Tetragonal BaPdAgIn2 from first principles

This crystal was derived from BaIrAgIn2 (I4mm; itself made from BaPt2In2 by substitution) by replacing Ir by Pd.

Method
We optimised the atoms and lattice with plane-wave PBEsol in VASP, keeping the symmetry. For comparison we relaxed it with the machine-learned potential SevenNet-0.

Computing times, on virtual CPUs of a shared server
Method | k-points | One run
PBEsol (VASP) | 8×8×8 | 2.1 min on 2 CPUs
LAK (VASP) | 8×8×8 | 8.4 min on 4 CPUs
SevenNet-0 | n/a | under 1 s on 1 CPU
One run is the wall time to compute the 5-atom cell from scratch, at fixed geometry with those k-points, plus any analysis of its bands, orbitals and charges, which differs between methods.

The density of states is a broadened average over interpolated bands, and can be 20% or more from the value at the Fermi level itself.

Properties
Method | Formation energy (eV/atom) | Volume per atom (Å³) | Bulk modulus (GPa) | Density of states at E_F (states/eV per atom)
PBEsol | −0.425 | 24.90 | n/a | 0.59
SevenNet-0 | −0.464 | 27.00 | 50 | n/a

It has no band gap in PBEsol.

Stability
At 0 K, SevenNet-0 finds no imaginary vibration in a supercell of 40 atoms.

Structure
data_BaPdAgIn2
_symmetry_space_group_name_H-M 'I4mm'
_symmetry_Int_Tables_number 107
_cell_length_a 4.58
_cell_length_b 4.58
_cell_length_c 11.872
_cell_angle_alpha 90
_cell_angle_beta 90
_cell_angle_gamma 90
loop_
_atom_site_label
_atom_site_fract_x
_atom_site_fract_y
_atom_site_fract_z
Ag1 0 0 0.6109
In1 0 0.5 0.2551
Ba1 0 0 0.9998
Pd1 0 0 0.3791